Relaxed structures: MnTe

In MnTe, every Te atom was replaced by S or Se. Each began in the structure of MnTe, and the atoms and the lattice relaxed within its symmetry.

MnSe (Cmc21), spin-polarized, relaxed in PBEsol:
{"group": "Cmc2_1", "cell": {"a": 4.053, "b": 6.834, "c": 6.666}, "sites": [["Mn", "4a", 0, 0.3312, 0.9926], ["Se", "4a", 0, 0.3323, 0.6224]]}
